Relaxed structures: SnSi2Ge3

Films of SnSi2Ge3 with (010) faces were cut to different thicknesses. Hydrogen caps every broken bond. Indices refer to the conventional cell of the ordered crystal (Imm2). On the cubic axes of the simpler crystal in which Si and Sn aren't told apart, (010) is of the type {110}. The in-plane lattice was held at the bulk's, and all atoms relaxed.

The (010) surface of SnSi2Ge3 (Imm2), 6.1 Å film, hydrogen-capped, relaxed in PBE (GPAW):
10
Lattice="4.0985 0 0 0 5.8039 0 0 0 19.7815" pbc="T T F"
H 0 5.157 6.47
H 2.049 1.958 6.724
Ge 0 4.272 7.763
Si 2.049 2.953 7.856
Sn 0 0.047 9.891
Ge 2.049 1.668 9.891
Si 2.049 2.953 11.925
Ge 0 4.272 12.018
H 2.049 1.958 13.058
H 0 5.157 13.312

The (010) surface of SnSi2Ge3 (Imm2), 12.3 Å film, hydrogen-capped, relaxed in PBE (GPAW):
16
Lattice="4.0985 0 0 0 5.8039 0 0 0 25.9239" pbc="T T F"
H 0 5.139 6.461
H 2.049 1.939 6.734
Ge 0 4.257 7.758
Si 2.049 2.94 7.862
Sn 0 0.029 9.892
Ge 2.049 1.661 9.909
Si 2.049 2.925 11.972
Ge 0 4.288 12.069
Ge 2.049 1.386 13.855
Si 0 0.023 13.951
Sn 2.049 2.931 16.031
Ge 0 4.563 16.015
Si 0 0.038 18.062
Ge 2.049 1.355 18.166
H 0 4.841 19.19
H 2.049 2.237 19.463

The (010) surface of SnSi2Ge3 (Imm2), 18.4 Å film, hydrogen-capped, relaxed in PBE (GPAW):
22
Lattice="4.0985 0 0 0 5.8039 0 0 0 32.0662" pbc="T T F"
H 0 5.135 6.463
H 2.049 1.934 6.73
Ge 0 4.251 7.758
Si 2.049 2.933 7.859
Sn 0 0.022 9.894
Ge 2.049 1.654 9.906
Si 2.049 2.918 11.97
Ge 0 4.279 12.072
Ge 2.049 1.376 13.851
Si 0 0.015 13.957
Sn 2.049 2.918 16.033
Ge 0 4.56 16.033
Si 0 0.015 18.109
Ge 2.049 1.376 18.215
Ge 0 4.279 19.994
Si 2.049 2.918 20.096
Sn 0 0.022 22.172
Ge 2.049 1.654 22.16
Si 2.049 2.933 24.207
Ge 0 4.251 24.308
H 2.049 1.934 25.336
H 0 5.135 25.604
